LiYbSi (P-6m2)

LiYbSi was derived from LiYbPb (P-6m2) by replacing Pb by Si.

The geometry is from r2SCAN (VASP, 520 eV cutoff) under symmetry constraints. Values from PBEsol (VASP) and the machine-learned potential MACE-MPA-0 follow a separate relaxation.

Computing times, on virtual CPUs of a shared Intel Xeon server
Method | k-points | One run
r2SCAN (VASP) | 8×8×3 | 3.4 min on 1 CPU
PBEsol (VASP) | 8×8×3 | 64 s on 1 CPU
SCAN (VASP) | 8×8×3 | 2.2 min on 1 CPU
r2SCAN-L (VASP) | 8×8×3 | 20 min on 1 CPU
MACE-MPA-0 | n/a | under 1 s on 1 CPU
One run is the wall time to compute the 9-atom cell from scratch, at fixed geometry with those k-points, plus any analysis of its bands, orbitals and charges, which differs between methods.

r2SCAN: The 4f electrons are frozen in the core as in Yb2+, so there are no 4f levels or moments. PBEsol: The 4f electrons are frozen in the core as in Yb2+, so there are no 4f levels or moments. r2SCAN (VASP): With the Yb_2 pseudopotential, volumes can be far from those in all-electron runs with the same functional: YbO's is 5% smaller and YbF2's over 10% smaller, while YbS's is 4% larger. PBEsol (VASP): With the Yb_2 pseudopotential, volumes can be far from those in all-electron runs with the same functional: YbO's is 5% smaller and YbF2's over 10% smaller, while YbS's is 4% larger. The density of states is a broadened average over interpolated bands, and can be 20% or more from the value at the Fermi level itself.

The crystal is hexagonal (P-6m2). Its primitive cell in JSON:
{"lattice_angstrom": [[4.5807, 0.0, 0.0], [-2.2903, 3.967, 0.0], [0.0, 0.0, 10.1275]], "species": ["Li", "Li", "Li", "Yb", "Yb", "Yb", "Si", "Si", "Si"], "fractional": [[0.0, 0.0, 0.0], [0.3333, 0.6667, 0.3126], [0.3333, 0.6667, 0.6874], [0.6667, 0.3333, 0.5], [0.6667, 0.3333, 0.1675], [0.6667, 0.3333, 0.8325], [0.3333, 0.6667, 0.0], [0.0, 0.0, 0.3723], [0.0, 0.0, 0.6277]]}

At 0 K, MACE-MPA-0 finds a vibration that is very soft or unstable.

Property | r2SCAN | PBEsol | MACE-MPA-0
Formation energy (eV/atom) | −0.454 | −0.394 | −0.342
Volume per atom (Å³) | 20.45 | 19.87 | 20.51
Bulk modulus (GPa) | n/a | n/a | 33
Density of states at E_F (states/eV per atom) | 0.49 | 0.56 | n/a

It has no band gap in r2SCAN, and the states at the Fermi level are mainly Si p, Yb d and Yb p.